Relaxed structures: ScHf2Co4Si4

One point defect at a time was put into ScHf2Co4Si4: Hf-on-Co antisite; Hf vacancy; Sc-on-Hf antisite. The perfect cell has 33 atoms. Its lattice was held, and the atoms relaxed.

ScHf2Co4Si4 (C2/m), relaxed in r2SCAN:
{"group": "C2/m", "cell": {"a": 7.457, "b": 12.522, "c": 3.751, "beta": 120.2}, "sites": [["Co", "8j", 0.1986, 0.1757, 0.6985], ["Hf", "4h", 0, 0.3722, 0.5], ["Sc", "2a", 0, 0, 0], ["Si", "4g", 0, 0.2169, 0], ["Si", "4i", 0.191, 0.5, 0.191]]}

A neutral Hf-on-Co antisite in ScHf2Co4Si4 (C2/m), 33-atom cell, relaxed in r2SCAN:
33
Lattice="-1.8756 -3.2223 -6.2609 1.8756 3.2223 -6.2609 7.5022 -6.4446 0" pbc="T T T"
Hf 3.687 -3.096 -10.991
Co 1.844 -1.216 -10.4
Co 5.55 -5.163 -10.236
Si 7.484 -6.382 -9.826
Si 1.728 -2.958 -9.016
Si 5.751 -3.028 -9.008
Hf 3.708 -4.484 -8.533
Co 3.75 -1.963 -8.492
Co -0.112 -1.892 -8.454
Co 7.429 -4.497 -8.445
Hf 1.854 -0.002 -7.881
Hf 5.681 -6.536 -7.823
Si 7.523 -5.22 -6.265
Sc 1.808 -3.253 -6.262
Sc 5.675 -3.202 -6.259
Si 0.011 -1.245 -6.253
Si 3.713 1.212 -6.31
Sc 1.889 3.206 -6.259
Si 3.761 -7.682 -6.17
Si 3.722 -1.286 -6.248
Si 3.798 -5.265 -6.12
Hf 1.863 -0.044 -4.701
Hf 5.699 -6.484 -4.641
Co 7.57 -4.536 -4.08
Co 3.693 -4.448 -4.056
Co 0.001 -1.931 -4.057
Co 3.826 -1.939 -4.015
Si 5.66 -3.489 -3.641
Si 1.863 -3.156 -3.57
Si 0.034 -0.085 -2.691
Co 1.999 -1.289 -2.207
Co 5.75 -5.151 -2.128
Hf 3.7 -3.39 -1.572

A neutral Hf-on-Co antisite in ScHf2Co4Si4 (C2/m), 33-atom cell, relaxed in PBEsol (doubtful: it relaxed to a cell whose proportions differ from the given one's by over 8%):
33
Lattice="-1.868 -3.2075 -6.2377 1.868 3.2075 -6.2377 7.4722 -6.415 0" pbc="T T T"
Hf 3.673 -3.09 -10.955
Co 1.836 -1.206 -10.371
Co 5.529 -5.138 -10.195
Si 7.454 -6.352 -9.792
Si 5.73 -3.013 -8.97
Si 1.72 -2.936 -8.979
Hf 3.689 -4.461 -8.499
Co 3.736 -1.944 -8.464
Co 7.405 -4.478 -8.413
Co -0.123 -1.883 -8.419
Hf 5.653 -6.495 -7.788
Hf 1.846 -0.005 -7.845
Si 3.699 1.21 -6.289
Si 7.491 -5.186 -6.24
Sc 1.803 -3.24 -6.241
Sc 5.647 -3.189 -6.237
Si 3.706 -1.292 -6.226
Si 0.01 -1.246 -6.23
Sc 1.883 3.189 -6.237
Si 3.749 -7.657 -6.146
Si 3.784 -5.235 -6.098
Hf 1.858 -0.044 -4.69
Hf 5.674 -6.453 -4.63
Co 7.545 -4.515 -4.06
Co 3.67 -4.423 -4.042
Co 0 -1.925 -4.049
Co 3.808 -1.928 -4.001
Si 5.635 -3.474 -3.63
Si 1.853 -3.137 -3.557
Si 0.035 -0.097 -2.68
Co 1.994 -1.279 -2.197
Co 5.739 -5.136 -2.113
Hf 3.691 -3.374 -1.561

A neutral Hf vacancy in ScHf2Co4Si4 (C2/m), 33-atom cell, relaxed in r2SCAN:
32
Lattice="-1.8756 -3.2223 -6.2609 1.8756 3.2223 -6.2609 7.5022 -6.4446 0" pbc="T T T"
Hf 3.784 -3.159 -10.944
Co 5.622 -5.159 -10.36
Co 1.829 -1.27 -10.321
Si 7.382 -6.45 -9.651
Si 1.876 -3.222 -9.002
Si 5.634 -3.222 -8.974
Co 3.735 -4.457 -8.47
Co 7.533 -4.479 -8.454
Co 0.016 -1.988 -8.47
Co 3.763 -1.929 -8.467
Hf 1.884 -0.023 -7.868
Si 3.816 -7.612 -6.318
Si 7.438 -5.277 -6.318
Si 3.828 -5.214 -6.321
Sc 1.876 -3.222 -6.283
Si -0.077 -1.231 -6.321
Si 3.77 -1.227 -6.252
Si 3.733 1.227 -6.252
Sc 9.331 -3.271 -6.201
Sc 5.673 -3.173 -6.201
Hf 5.627 -6.445 -4.661
Hf 1.843 -0.064 -4.683
Co 3.795 -4.479 -4.062
Co 7.507 -4.508 -4.099
Co -0.044 -1.966 -4.062
Co 3.798 -1.952 -4.06
Si 1.876 -3.222 -3.571
Si 5.747 -3.217 -3.39
Si 7.495 -6.445 -2.714
Co 5.596 -5.188 -2.194
Co 1.864 -1.294 -2.206
Hf 3.743 -3.199 -1.607

A neutral Hf vacancy in ScHf2Co4Si4 (C2/m), 33-atom cell, relaxed in PBEsol (doubtful: it relaxed to a cell whose proportions differ from the given one's by over 8%):
32
Lattice="-1.868 -3.2075 -6.2377 1.868 3.2075 -6.2377 7.4722 -6.415 0" pbc="T T T"
Hf 3.776 -3.141 -10.913
Co 5.602 -5.133 -10.326
Co 1.816 -1.262 -10.284
Si 7.349 -6.423 -9.611
Si 1.868 -3.208 -8.975
Si 5.611 -3.205 -8.935
Co 7.498 -4.458 -8.421
Co 3.722 -4.43 -8.438
Co 0.014 -1.985 -8.438
Co 3.748 -1.92 -8.434
Hf 1.875 -0.025 -7.831
Si 3.813 -7.578 -6.299
Si 7.395 -5.252 -6.299
Si 3.826 -5.178 -6.299
Sc 1.868 -3.208 -6.264
Si -0.09 -1.237 -6.299
Sc 9.285 -3.264 -6.172
Sc 5.659 -3.151 -6.172
Si 3.756 -1.228 -6.228
Si 3.717 1.228 -6.228
Hf 1.828 -0.067 -4.676
Hf 5.604 -6.415 -4.642
Co 7.474 -4.489 -4.088
Co 3.786 -4.452 -4.047
Co -0.05 -1.963 -4.047
Co 3.788 -1.946 -4.046
Si 1.868 -3.208 -3.562
Si 5.727 -3.2 -3.373
Si 7.465 -6.418 -2.697
Co 5.578 -5.165 -2.183
Co 1.857 -1.287 -2.196
Hf 3.73 -3.182 -1.593

A neutral Sc-on-Hf antisite in ScHf2Co4Si4 (C2/m), 33-atom cell, relaxed in r2SCAN:
33
Lattice="-1.8756 -3.2223 -6.2609 1.8756 3.2223 -6.2609 7.5022 -6.4446 0" pbc="T T T"
Sc 0 -0.001 -12.517
Hf 3.752 -3.217 -10.924
Co 5.625 -5.173 -10.332
Co 1.875 -1.277 -10.322
Si 7.496 -6.444 -9.789
Si 1.876 -3.222 -8.979
Si 5.623 -3.239 -8.978
Co 3.733 -4.493 -8.462
Co 7.524 -4.492 -8.461
Co 0.018 -1.951 -8.462
Co 3.753 -1.941 -8.463
Sc 5.627 -6.445 -7.864
Hf 1.877 -0.002 -7.861
Si 3.752 -7.669 -6.264
Si 3.753 -5.216 -6.264
Si 7.501 -5.22 -6.264
Sc 1.876 -3.222 -6.263
Sc 5.627 -3.221 -6.256
Si -0.002 -1.229 -6.264
Si 3.753 -1.23 -6.26
Si 3.749 1.23 -6.26
Hf 5.627 -6.445 -4.658
Hf 1.875 -0.005 -4.663
Co 3.752 -4.502 -4.058
Co 7.504 -4.494 -4.071
Co -0.001 -1.942 -4.058
Co 3.752 -1.946 -4.061
Si 1.876 -3.222 -3.547
Si 5.633 -3.223 -3.528
Si 7.505 -6.428 -2.717
Co 5.605 -5.175 -2.2
Co 1.873 -1.281 -2.202
Hf 3.749 -3.22 -1.6

A neutral Sc-on-Hf antisite in ScHf2Co4Si4 (C2/m), 33-atom cell, relaxed in PBEsol (doubtful: it relaxed to a cell whose proportions differ from the given one's by over 8%):
33
Lattice="-1.868 -3.2075 -6.2377 1.868 3.2075 -6.2377 7.4722 -6.415 0" pbc="T T T"
Hf 3.738 -3.201 -10.891
Co 5.602 -5.15 -10.294
Co 1.866 -1.269 -10.285
Si 7.465 -6.415 -9.753
Si 1.868 -3.208 -8.945
Si 5.602 -3.224 -8.943
Co 3.72 -4.47 -8.429
Co 7.493 -4.471 -8.428
Co 0.016 -1.945 -8.429
Co 3.739 -1.934 -8.43
Sc 5.604 -6.415 -7.828
Hf 1.869 -0.003 -7.824
Si 3.739 -7.64 -6.242
Si 3.741 -5.184 -6.242
Si 7.469 -5.19 -6.242
Sc 1.868 -3.208 -6.24
Sc 5.607 -3.206 -6.232
Sc 9.338 -3.209 -6.232
Si -0.005 -1.231 -6.242
Si 3.739 -1.232 -6.237
Si 3.734 1.232 -6.237
Hf 1.866 -0.006 -4.654
Hf 5.604 -6.415 -4.648
Co 7.474 -4.472 -4.057
Co 3.738 -4.479 -4.044
Co -0.002 -1.936 -4.044
Co 3.739 -1.939 -4.047
Si 1.868 -3.208 -3.536
Si 5.612 -3.208 -3.516
Si 7.475 -6.399 -2.705
Co 5.583 -5.152 -2.19
Co 1.865 -1.273 -2.192
Hf 3.735 -3.204 -1.586
